Computed properties of Ba2CaSnTe4 (P2/m)

The starting structure is a calculated one from the Alexandria database (agm004820287).

The geometry is from r2SCAN (our DFT code, 500 eV cutoff) under symmetry constraints. Single-point runs followed with the hybrid HSE06 (our DFT code). Values from PBEsol (our DFT code) follow a separate relaxation.

Computing times, on virtual CPUs of a shared AMD EPYC server
Method | k-points | One run
r2SCAN (our DFT code) | 3×6×3 | 92 s on 1 CPU
PBEsol (our DFT code) | 3×6×3 | 37 s on 1 CPU
rSCAN (VASP) | 3×6×3 | not given
MVS (VASP) | 3×6×3 | not given
ωB97X (VASP) | 2×3×2 | not given
HSE06 (our DFT code) | 2×3×2 | 79 s on 1 CPU
One run is the wall time to compute the 8-atom cell from scratch, at fixed geometry with those k-points, plus any analysis of its bands, orbitals and charges, which differs between methods.

Spin-orbit coupling is left out of the properties listed below, though the crystal holds Te.

The crystal is monoclinic (P2/m). Its primitive cell in extended XYZ format, in Å:
8
Lattice="8.2444 0 0.0012 0 4.7515 0 -2.7381 0 7.7947" pbc="T T T"
Ca 4.122 2.376 0.001
Sn 2.753 0 3.898
Te 0.19 0 5.919
Te 5.316 0 1.877
Te 1.561 2.376 2.001
Te 3.945 2.376 5.794
Ba 0 0 0
Ba -1.369 2.376 3.897

Ba has 6 Te at 3.48 to 3.49 Å; Ca has 6 Te at 3.25 Å; Sn has 6 Te at 3.26 to 3.27 Å.

Band gap (eV): r2SCAN gives 1.81, HSE06 gives 2.12, PBEsol gives 1.35
Formation energy (eV/atom): r2SCAN gives −1.561, PBEsol gives −1.344
Volume per atom (Å³): r2SCAN gives 38.17, PBEsol gives 36.41
Mean static permittivity: PBEsol gives 20.5
Bulk modulus (GPa): PBEsol gives 37
Mean electronic permittivity: r2SCAN gives 7.55, PBEsol gives 8.79

In r2SCAN the gap is indirect; the valence edge is mainly Te p and Sn s; the conduction edge is mainly Ba d and Ca d. ωB97X typically makes a semiconductor's gap 4.2 eV too wide. The hybrid ωB97X in the program VASP disagrees on the band gap, giving 6.11 eV.

At 0 K, r2SCAN finds no imaginary vibration at the zone centre.